Relaxed structures: In3AlAs4

In In3AlAs4, one In atom in 12 (site 2 of 2) was replaced by Sn, Sb or Pb. All runs used one cell of 32 atoms, in which the atoms and the lattice relaxed.

In3AlAs4 (R-3m), relaxed in HISS:
{"group": "R-3m", "cell": {"a": 3.923, "c": 38.427}, "sites": [["Al", "3b", 0, 0, 0.5], ["As", "6c", 0, 0, 0.1306], ["As", "6c", 0, 0, 0.3763], ["In", "3a", 0, 0, 0], ["In", "6c", 0, 0, 0.2473]]}

Sn substituting for In (site 2 of 2) in In3AlAs4 (R-3m), 1 in 12, relaxed in r2SCAN:
{"group": "R-3m", "cell": {"a": 7.887, "c": 38.858}, "sites": [["Al", "3b", 0, 0, 0.5], ["Al", "9d", 0, 0.5, 0.5], ["As", "6c", 0, 0, 0.1305], ["As", "6c", 0, 0, 0.3764], ["As", "18h", 0, 0.5, 0.8692], ["As", "18h", 0.0001, 0.5001, 0.376], ["In", "6c", 0, 0, 0.2466], ["In", "9e", 0, 0.5, 0], ["In", "18h", 0.0002, 0.5001, 0.2473], ["Sn", "3a", 0, 0, 0]]}

Sn substituting for In (site 2 of 2) in In3AlAs4 (R-3m), 1 in 12, relaxed in PBEsol:
{"group": "R-3m", "cell": {"a": 7.855, "c": 38.579}, "sites": [["Al", "3b", 0, 0, 0.5], ["Al", "9d", 0, 0.5, 0.5], ["As", "6c", 0, 0, 0.1308], ["As", "6c", 0, 0, 0.3763], ["As", "18h", 0.0001, 0.5001, 0.1311], ["As", "18h", 0.0006, 0.5003, 0.3761], ["In", "6c", 0, 0, 0.2463], ["In", "9e", 0, 0.5, 0], ["In", "18h", 0.0002, 0.5001, 0.2471], ["Sn", "3a", 0, 0, 0]]}

Sb substituting for In (site 2 of 2) in In3AlAs4 (R-3m), 1 in 12, relaxed in r2SCAN:
{"group": "R-3m", "cell": {"a": 7.887, "c": 38.936}, "sites": [["Al", "3b", 0, 0, 0.5], ["Al", "9d", 0, 0.5, 0.5], ["As", "6c", 0, 0, 0.1302], ["As", "6c", 0, 0, 0.3767], ["As", "18h", 0.0003, 0.5001, 0.869], ["As", "18h", 0.001, 0.5005, 0.3758], ["In", "6c", 0, 0, 0.2456], ["In", "9e", 0, 0.5, 0], ["In", "18h", 0.0003, 0.5001, 0.2473], ["Sb", "3a", 0, 0, 0]]}

Sb substituting for In (site 2 of 2) in In3AlAs4 (R-3m), 1 in 12, relaxed in PBEsol:
{"group": "R-3m", "cell": {"a": 7.849, "c": 38.704}, "sites": [["Al", "3b", 0, 0, 0.5], ["Al", "9d", 0, 0.5, 0.5], ["As", "6c", 0, 0, 0.1307], ["As", "6c", 0, 0, 0.3765], ["As", "18h", 0.0002, 0.5001, 0.1312], ["As", "18h", 0.0017, 0.5008, 0.3761], ["In", "6c", 0, 0, 0.2457], ["In", "9e", 0, 0.5, 0], ["In", "18h", 0.0001, 0.5, 0.7529], ["Sb", "3a", 0, 0, 0]]}

Pb substituting for In (site 2 of 2) in In3AlAs4 (R-3m), 1 in 12, relaxed in r2SCAN:
{"group": "R-3m", "cell": {"a": 7.909, "c": 38.923}, "sites": [["Al", "3b", 0, 0, 0.5], ["Al", "9d", 0, 0.5, 0.5], ["As", "6c", 0, 0, 0.1309], ["As", "6c", 0, 0, 0.3761], ["As", "18h", 0.001, 0.5005, 0.131], ["As", "18h", 0.0094, 0.5047, 0.3775], ["In", "6c", 0, 0, 0.2457], ["In", "9e", 0, 0.5, 0], ["In", "18h", 0.0001, 0.5001, 0.2474], ["Pb", "3a", 0, 0, 0]]}

Pb substituting for In (site 2 of 2) in In3AlAs4 (R-3m), 1 in 12, relaxed in PBEsol:
{"group": "R-3m", "cell": {"a": 7.876, "c": 38.644}, "sites": [["Al", "3b", 0, 0, 0.5], ["Al", "9d", 0, 0.5, 0.5], ["As", "6c", 0, 0, 0.1311], ["As", "6c", 0, 0, 0.3762], ["As", "18h", 0.001, 0.5005, 0.1313], ["As", "18h", 0.0103, 0.5052, 0.3776], ["In", "6c", 0, 0, 0.2452], ["In", "9e", 0, 0.5, 0], ["In", "18h", 0.0001, 0.5001, 0.7528], ["Pb", "3a", 0, 0, 0]]}

Pb substituting for In (site 2 of 2) in In3AlAs4 (R-3m), 1 in 12, relaxed in HISS:
{"group": "R-3m", "cell": {"a": 7.852, "c": 38.66}, "sites": [["Al", "3b", 0, 0, 0.5], ["Al", "9d", 0, 0.5, 0.5], ["As", "6c", 0, 0, 0.1308], ["As", "6c", 0, 0, 0.3759], ["As", "18h", 0.0015, 0.5007, 0.1307], ["As", "18h", 0.009, 0.5045, 0.3774], ["In", "6c", 0, 0, 0.2456], ["In", "9e", 0, 0.5, 0], ["In", "18h", 0.0001, 0.5, 0.2473], ["Pb", "3a", 0, 0, 0]]}
